Relaxed structures: SrMn2As2

In SrMn2As2, the spins of the Mn atoms were started parallel, alternating in sign from one plane of Mn to the next, or absent. Indices refer to the conventional cell of the ordered crystal (P-3m1). The atoms, the lattice and the sizes of the moments relaxed in each state.

SrMn2As2 (P-3m1), spins ferromagnetic, relaxed in LDA (GPAW):
{"group": "P-3m1", "cell": {"a": 3.865, "c": 7.205}, "sites": [["As", "2d", "1/3", "2/3", 0.2855], ["Mn", "2d", "1/3", "2/3", 0.6068], ["Sr", "1a", 0, 0, 0]]}

SrMn2As2 (started in P-3m1), spins alternating (11-20) planes, relaxed in LDA (GPAW):
{"group": "C2/m", "cell": {"a": 6.654, "b": 3.924, "c": 7.258, "beta": 91.48}, "sites": [["As", "4i", 0.1716, 0.5, 0.2812], ["Mn", "4i", 0.1622, 0.5, 0.6008], ["Sr", "2a", 0, 0, 0]]}

SrMn2As2 (P-3m1), no spin, relaxed in LDA (GPAW):
{"group": "P-3m1", "cell": {"a": 3.764, "c": 7.377}, "sites": [["As", "2d", "1/3", "2/3", 0.2807], ["Mn", "2d", "1/3", "2/3", 0.5845], ["Sr", "1a", 0, 0, 0]]}
